Tetragonal CaSiO2S from first principles

This crystal was derived from CaSnO2S (P4mm) by replacing Sn by Si.

We optimised the atoms and lattice with plane-wave r2SCAN in VASP, keeping the symmetry. We then ran the hybrid HSE06 (VASP) and RPA@r2SCAN (VASP) on the result. For comparison we relaxed it with PBEsol (Quantum ESPRESSO).

Computing times, on virtual CPUs of a shared Intel Xeon server
Method | k-points | One run
r2SCAN (VASP) | 6×6×4 | not given
r2SCAN (GPAW) | 6×6×4 | 2.1 min on 2 CPUs
PBEsol (Quantum ESPRESSO) | 6×6×4 | not given
LAK (VASP) | 6×6×4 | not given
mTASK (VASP) | 6×6×4 | not given
HSE06 (VASP) | 10×10×6 | not given
DD-PBE0 (VASP) | 4×4×2 | not given
RPA@r2SCAN (VASP) | n/a | not given
One run is the wall time to compute the 5-atom cell from scratch, at fixed geometry with those k-points, plus any analysis of its bands, orbitals and charges, which differs between methods. HSE06 (VASP) takes its exact exchange from every second k-point along each axis. One run of DD-PBE0 (VASP) leaves out the run for its permittivity. The RPA's time for a cell covers about twenty starts of its program, on the primitive cell and several k-meshes, which count as one run.

A machine-learned potential finds that this structure, once disturbed, distorts and gains at least 212 meV per atom. The formation energy's elemental references include the S8 molecule. The RPA's numerical error is about 5 meV per atom in a crystal with a clear gap and 15 in one without, or at times three times that, so it doesn't resolve smaller differences.

Property | Method and value
Band gap (eV) | r2SCAN gives 1.72, HSE06 gives 2.45, PBEsol gives 1.10
Formation energy (eV/atom) | r2SCAN gives −2.439, PBEsol gives −2.319, RPA@r2SCAN gives −2.479
Volume per atom (Å³) | r2SCAN gives 13.37, PBEsol gives 13.20
Harmonic-mean electron mass (m_e) | r2SCAN gives 0.334, PBEsol gives 0.312

In r2SCAN the gap is indirect; the valence edge is mainly O p; the conduction edge is mainly Si s and O s.

At 0 K, local-orbital PBEsol in the program SIESTA finds no imaginary vibration at the zone centre, though the machine-learned potential SevenNet-l3i5 finds it unstable, with imaginary vibration in a supercell of 20 atoms (down to 225i cm⁻¹).

The crystal is tetragonal (P4mm). Its primitive cell in extended XYZ format, in Å:
5
Lattice="3.4751 0 0 0 3.4751 0 0 0 5.5337" pbc="T T T"
O 1.738 0 1.534
O 0 1.738 1.534
S 1.738 1.738 4.133
Ca 0 0 5.46
Si 1.738 1.738 2.022

Ca has 4 O at 2.37 Å; Si has 4 O at 1.80 and 1 S at 2.11 Å.